Relaxed structures: Cr2C

The amount of P in Cr2C was varied, by putting it in place of one C atom in cells of 36, 21 and 12 atoms. In each cell the atoms and the lattice relaxed.

Cr2C (R-3m), relaxed in r2SCAN (our DFT code):
{"group": "R-3m", "cell": {"a": 2.775, "c": 13.018}, "sites": [["C", "3a", 0, 0, 0], ["Cr", "6c", 0, 0, 0.2488]]}

Cr2C (R-3m), relaxed in AM05 (VASP):
{"group": "R-3m", "cell": {"a": 2.761, "c": 12.948}, "sites": [["C", "3a", 0, 0, 0], ["Cr", "6c", 0, 0, 0.248]]}

Cr2C (R-3m), relaxed in HSE06 (our DFT code):
{"group": "R-3m", "cell": {"a": 2.753, "c": 12.893}, "sites": [["C", "3a", 0, 0, 0], ["Cr", "6c", 0, 0, 0.2492]]}

Cr2C (R-3m), relaxed in HSE12s (our DFT code):
{"group": "R-3m", "cell": {"a": 2.775, "c": 12.739}, "sites": [["C", "3a", 0, 0, 0], ["Cr", "6c", 0, 0, 0.2503]]}

Cr2C (R-3m), relaxed in LDA (CP2K):
{"group": "R-3m", "cell": {"a": 2.735, "c": 12.855}, "sites": [["C", "3a", 0, 0, 0], ["Cr", "6c", 0, 0, 0.2481]]}

P substituting for C in Cr2C (R-3m), 8.33% P, relaxed in r2SCAN (our DFT code):
36
Lattice="-5.6762 -1.6123 4.3134 1.4418 -5.7219 -4.3134 7.0424 0.8236 4.2506" pbc="T T T"
Cr -1.433 -5.71 -1.075
Cr 1.433 -5.718 -1.139
Cr 2.859 -3.301 -1.064
Cr -0.007 -3.239 -1.075
C -0.013 -4.883 -0.095
C 5.623 -4.881 -0.051
C 2.812 -4.916 0.029
C 1.442 -2.49 0.045
C 4.249 -2.454 0.033
C -2.799 -4.885 0.077
C -1.404 -2.468 0.077
Cr 7.119 -4.111 0.918
Cr -2.859 -6.568 1.02
Cr 0.024 -1.576 1.02
Cr 0.025 -6.479 1.066
Cr -1.358 -4.107 1.107
Cr 1.388 -4.117 1.066
Cr 4.274 -4.09 1.074
Cr 2.836 -1.638 1.139
Cr 2.784 -4.407 3.014
Cr 5.208 -0.209 3.014
Cr -3.835 -2.676 3.078
Cr -0.062 -4.855 3.213
Cr -1.388 -2.439 3.249
Cr 4.176 -2.412 3.249
Cr 1.39 -2.35 3.237
Cr 2.729 -0.03 3.237
C 1.361 -4.043 4.262
C -0.013 -1.591 4.342
C -2.8 -1.617 4.358
C 2.778 -1.605 4.399
Cr 0.002 -3.27 5.388
Cr 2.785 -3.298 5.386
Cr 4.248 -0.764 5.386
Cr 1.363 -0.788 5.483
P 1.382 -0.799 7.802

P substituting for C in Cr2C (R-3m), 8.33% P, relaxed in PBEsol (our DFT code):
36
Lattice="-5.6286 -1.6111 4.2844 1.4191 -5.6801 -4.2844 7.0101 0.8135 4.2537" pbc="T T T"
Cr -1.416 -5.675 -1.072
Cr 1.421 -5.682 -1.111
Cr 2.843 -3.298 -1.062
Cr -0.004 -3.229 -1.072
C -0.013 -4.854 -0.067
C 5.585 -4.853 -0.027
C 1.435 -2.473 0.038
C 4.218 -2.436 0.027
C -2.784 -4.855 0.065
C 2.791 -4.887 0.057
C -1.398 -2.454 0.065
Cr -2.83 -6.518 1.035
Cr 7.054 -4.073 0.972
Cr 0.019 -1.582 1.035
Cr 0.009 -6.44 1.08
Cr -1.358 -4.078 1.108
Cr 1.372 -4.08 1.08
Cr 4.239 -4.052 1.086
Cr 2.813 -1.625 1.132
Cr 2.785 -4.4 3.027
Cr 5.203 -0.213 3.027
Cr -3.806 -2.664 3.058
Cr -0.038 -4.84 3.203
Cr -1.352 -2.426 3.223
Cr 4.167 -2.407 3.239
Cr 1.388 -2.345 3.227
Cr 2.724 -0.03 3.227
C 1.366 -4.022 4.258
C -2.77 -1.618 4.323
C -0.001 -1.586 4.341
C 2.773 -1.602 4.378
Cr -0.001 -3.258 5.37
Cr 2.78 -3.279 5.373
Cr 4.229 -0.769 5.373
Cr 1.372 -0.793 5.48
P 1.399 -0.808 7.819

P substituting for C in Cr2C (R-3m), 8.33% P, relaxed in HSE06 (our DFT code):
36
Lattice="-5.6388 -1.5983 4.2844 1.4352 -5.6825 -4.2844 6.9813 0.8233 4.2053" pbc="T T T"
Cr -1.419 -5.67 -1.053
Cr 1.417 -5.673 -1.127
Cr -0.003 -3.218 -1.053
Cr 2.829 -3.265 -1.035
C -0.022 -4.842 -0.101
C 5.579 -4.837 -0.059
C 2.784 -4.884 0.008
C 4.217 -2.436 0.049
C -2.775 -4.852 0.085
C -1.39 -2.452 0.085
C 1.429 -2.478 0.053
Cr 7.07 -4.083 0.866
Cr -2.845 -6.53 0.982
Cr 0.029 -1.553 0.982
Cr 0.034 -6.423 1.053
Cr -1.357 -4.071 1.097
Cr 1.375 -4.1 1.053
Cr 4.238 -4.079 1.061
Cr 2.823 -1.631 1.133
Cr 2.75 -4.339 2.956
Cr -3.784 -2.67 3.035
Cr 5.132 -0.213 2.956
Cr -0.079 -4.809 3.198
Cr -1.398 -2.417 3.249
Cr 4.14 -2.391 3.223
Cr 1.367 -2.342 3.217
Cr 2.711 -0.014 3.217
C 1.339 -4.013 4.226
C -2.779 -1.598 4.337
C -0.018 -1.569 4.293
C 2.745 -1.585 4.347
Cr 2.752 -3.265 5.335
Cr 0.011 -3.23 5.345
Cr 4.203 -0.752 5.335
Cr 1.344 -0.777 5.414
P 1.359 -0.785 7.706

P substituting for C in Cr2C (R-3m), 14.3% P, relaxed in r2SCAN (our DFT code):
{"group": "R3", "cell": {"a": 7.578, "c": 12.773}, "sites": [["C", "9b", 0.0441, 0.2395, 0.6602], ["C", "9b", 0.1412, 0.7087, 0.989], ["Cr", "3a", 0, 0, 0.2405], ["Cr", "3a", 0, 0, 0.7448], ["Cr", "9b", 0.0418, 0.2305, 0.4087], ["Cr", "9b", 0.044, 0.2163, 0.9224], ["Cr", "9b", 0.0849, 0.7271, 0.7604], ["Cr", "9b", 0.1437, 0.7062, 0.244], ["P", "3a", 0, 0, 0.0659]]}

P substituting for C in Cr2C (R-3m), 14.3% P, relaxed in PBEsol (our DFT code):
{"group": "R3", "cell": {"a": 7.537, "c": 12.704}, "sites": [["C", "9b", 0.0443, 0.2386, 0.6611], ["C", "9b", 0.1412, 0.7082, 0.9896], ["Cr", "3a", 0, 0, 0.2393], ["Cr", "3a", 0, 0, 0.7458], ["Cr", "9b", 0.0409, 0.2309, 0.4098], ["Cr", "9b", 0.0442, 0.2202, 0.9211], ["Cr", "9b", 0.0865, 0.7266, 0.76], ["Cr", "9b", 0.144, 0.7067, 0.2444], ["P", "3a", 0, 0, 0.0625]]}

P substituting for C in Cr2C (R-3m), 14.3% P, relaxed in HSE06 (our DFT code):
{"group": "R3", "cell": {"a": 7.507, "c": 12.71}, "sites": [["C", "9b", 0.0435, 0.241, 0.6555], ["C", "9b", 0.1401, 0.7069, 0.9847], ["Cr", "3a", 0, 0, 0.237], ["Cr", "3a", 0, 0, 0.7388], ["Cr", "9b", 0.0392, 0.2263, 0.4035], ["Cr", "9b", 0.0443, 0.2118, 0.9214], ["Cr", "9b", 0.0811, 0.73, 0.7572], ["Cr", "9b", 0.1452, 0.7074, 0.2395], ["P", "3a", 0, 0, 0.0657]]}

P substituting for C in Cr2C (R-3m), 14.3% P, relaxed in HSE12s (our DFT code):
{"group": "R3", "cell": {"a": 7.488, "c": 12.677}, "sites": [["C", "9b", 0.0388, 0.8064, 0.6795], ["C", "9b", 0.135, 0.425, 0.0067], ["Cr", "3a", 0, 0, 0.2576], ["Cr", "3a", 0, 0, 0.7605], ["Cr", "9b", 0.0139, 0.6031, 0.5726], ["Cr", "9b", 0.0417, 0.8149, 0.4237], ["Cr", "9b", 0.1478, 0.4426, 0.26], ["Cr", "9b", 0.1667, 0.4559, 0.7392], ["P", "3a", 0, 0, 0.931]]}

P substituting for C in Cr2C (R-3m), 25% P, relaxed in r2SCAN (our DFT code):
{"group": "R3m", "cell": {"a": 5.964, "c": 12.093}, "sites": [["C", "9b", 0.0024, 0.5012, 0.014], ["Cr", "3a", 0, 0, 0.2601], ["Cr", "3a", 0, 0, 0.7582], ["Cr", "9b", 0.034, 0.517, 0.7465], ["Cr", "9b", 0.0725, 0.5363, 0.2391], ["P", "3a", 0, 0, 0.941]]}

P substituting for C in Cr2C (R-3m), 25% P, relaxed in PBEsol (our DFT code):
{"group": "R3m", "cell": {"a": 5.937, "c": 12.034}, "sites": [["C", "9b", 0.0022, 0.5011, 0.0182], ["Cr", "3a", 0, 0, 0.2652], ["Cr", "3a", 0, 0, 0.7629], ["Cr", "9b", 0.0336, 0.5168, 0.7514], ["Cr", "9b", 0.0718, 0.5359, 0.2443], ["P", "3a", 0, 0, 0.9466]]}

P substituting for C in Cr2C (R-3m), 25% P, relaxed in AM05 (VASP):
{"group": "R3m", "cell": {"a": 5.944, "c": 11.96}, "sites": [["C", "9b", 0.0028, 0.5014, 0.0193], ["Cr", "3a", 0, 0, 0.266], ["Cr", "3a", 0, 0, 0.7622], ["Cr", "9b", 0.0363, 0.5181, 0.7519], ["Cr", "9b", 0.0731, 0.5366, 0.2429], ["P", "3a", 0, 0, 0.9459]]}

P substituting for C in Cr2C (R-3m), 25% P, relaxed in HSE06 (our DFT code):
{"group": "R3m", "cell": {"a": 5.912, "c": 11.973}, "sites": [["C", "9b", 0.0023, 0.5011, 0.0177], ["Cr", "3a", 0, 0, 0.2587], ["Cr", "3a", 0, 0, 0.7638], ["Cr", "9b", 0.0243, 0.5122, 0.7531], ["Cr", "9b", 0.0717, 0.5358, 0.2443], ["P", "3a", 0, 0, 0.9489]]}

P substituting for C in Cr2C (R-3m), 25% P, relaxed in HSE12s (our DFT code):
{"group": "R3m", "cell": {"a": 5.9, "c": 11.901}, "sites": [["C", "9b", 0.0024, 0.5012, 0.0122], ["Cr", "3a", 0, 0, 0.2501], ["Cr", "3a", 0, 0, 0.7596], ["Cr", "9b", 0.0204, 0.5102, 0.748], ["Cr", "9b", 0.0704, 0.5352, 0.2404], ["P", "3a", 0, 0, 0.9461]]}

P substituting for C in Cr2C (R-3m), 25% P, relaxed in LDA (CP2K):
{"group": "R3m", "cell": {"a": 5.891, "c": 11.888}, "sites": [["C", "9b", 0.0028, 0.5014, 0.0142], ["Cr", "3a", 0, 0, 0.2606], ["Cr", "3a", 0, 0, 0.7575], ["Cr", "9b", 0.0353, 0.5177, 0.747], ["Cr", "9b", 0.072, 0.536, 0.2382], ["P", "3a", 0, 0, 0.9414]]}
